Crystal record: Na4AuTl3 (P-4m2)

Na4AuTl3 was derived from Na4AgTl3 (P-4m2; itself made from NaTl by substitution) by replacing Ag by Au.

How was it computed?
PBE: plane-wave DFT (VASP), gave the structure
PET-OMAD-S: machine-learned potential, relaxed for itself

Computing times, on virtual CPUs of a shared server
Method | k-points | One run
PBE (VASP) | 7×7×5 | 3.2 min on 1 CPU
PET-OMAD-S | n/a | under 1 s on 1 CPU
One run is the wall time to compute the 8-atom cell from scratch, at fixed geometry with those k-points, plus any analysis of its bands, orbitals and charges, which differs between methods.

The density of states is a broadened average over interpolated bands, and can be 20% or more from the value at the Fermi level itself.

Where are the atoms?
The crystal is tetragonal, P-4m2 (No. 115), with a = 5.099 Å, c = 8.004 Å. Its sites are Na 1a (0, 0, 0), 2g (1/2, 0, 0.273), 1c (1/2, 1/2, 1/2); Au 1d (0, 0, 1/2); Tl 2g (0, 1/2, 0.265), 1b (1/2, 1/2, 0).

What does the calculation predict?
Property | Method and value
Formation energy (eV/atom) | PBE gives −0.175, PET-OMAD-S gives −0.153
Volume per atom (Å³) | PBE gives 26.02, PET-OMAD-S gives 23.79
Bulk modulus (GPa) | PET-OMAD-S gives 27
Density of states at E_F (states/eV per atom) | PBE gives 0.37
Highest phonon at Γ (cm⁻¹) | PET-OMAD-S gives 191

It has no band gap in PBE.

What is known of its stability?
At 0 K, local-orbital PBEsol in the program SIESTA finds no imaginary vibration at the zone centre, though PET-OMAD-S finds a vibration that is very soft or unstable.